Crystal record: CsRb2NiF5 (P4/mbm)

The starting structure is that of CsRb2PdF5 (P4/mbm), with Pd replaced by Ni.

Method
VASP relaxed the atoms and the lattice in PBE+U, with PBE PAW potentials (F, Ni_pv, Rb_sv, Cs_sv), a 520 eV cutoff, Gaussian smearing of 0.05 eV, U = 6.2 eV on Ni d and 3×3×4 k-points along the computed cell's own vectors. r2SCAN was run once at that geometry, with no U, from the same starting spins. The spins are collinear and spin–orbit coupling is left out, so no moment has an orbital part. An atom's moment is the part within a sphere round it, so the atoms' moments needn't add up to the cell's. In a test, such moments on V to Ni lay typically 0.2 to 0.4 μB from measured ordered moments. In a test, a search of spin orders like the one below ended with antiparallel spins for three in four known antiferromagnets, and with parallel ones for seven in eight ferromagnets.

Computing times, on virtual CPUs of a shared server
Method | k-points | Work | Runs | Total CPU time
PBE+U (VASP) | 3×3×4 | 1 cell of 18 atoms, relaxed | 3 | 62 min
r2SCAN (VASP) | 3×3×4 | 1 cell of 18 atoms, fixed geometry | 1 | 6.3 h
A total includes any relaxation, mostly from another method's geometry, and further runs for band edges, spin states, other properties or references, whose cells and meshes can differ.

The PBE+U formation energy is against the pure elements, each relaxed by the same method but with no U on Ni. It includes the fitted corrections of Wang et al. (2021) that the Materials Project uses: −0.462 eV for each F and −2.541 eV for each Ni. In a test on known compounds, such values lay typically 0.05 eV per atom from measured enthalpies, and over 0.18 in one case of ten. It doesn't show whether the crystal is stable against other compounds.

Results
Property | Method and value
Net spin moment of the 18-atom cell | PBE+U gives 4.00 μB, r2SCAN gives 4.00 μB
Formation energy | PBE+U gives −2.615 eV/atom
Volume | PBE+U gives 21.04 Å³ per atom

In PBE+U the state given has parallel spins, and a gap at the computed k-points. Its spins started with sizes of 3 μB on Ni. The crystal was first relaxed from a start with parallel spins, and one other pattern of signs was then tried at that geometry. The first state is the one given. The other had antiparallel spins that cancel, and lay within 1 meV per atom of Ni of it, above or below. So small a difference leaves the true order open. The relaxation kept the symmetry of the atoms and their starting spins. Any distortions of under 0.02 Å were then averaged out.

Structure
The crystal is tetragonal, P4/mbm (No. 127), with a = 7.646 Å, c = 6.480 Å. These and the sites are of the conventional cell, and the computed one has 18 atoms.

Element | Site | Position | Spin moment in PBE+U (μB) | Spin moment in r2SCAN (μB)
F | 8k | 0.3755, 0.1245, 0.2069 | 0.06 | 0.04
F | 2b | 0, 0, 1/2 | 0.00 | 0.00
Ni | 2d | 0, 1/2, 0 | 1.78 | 1.72
Rb | 4h | 0.1793, 0.3207, 1/2 | 0.00 | 0.00
Cs | 2a | 0, 0, 0 | 0.00 | 0.00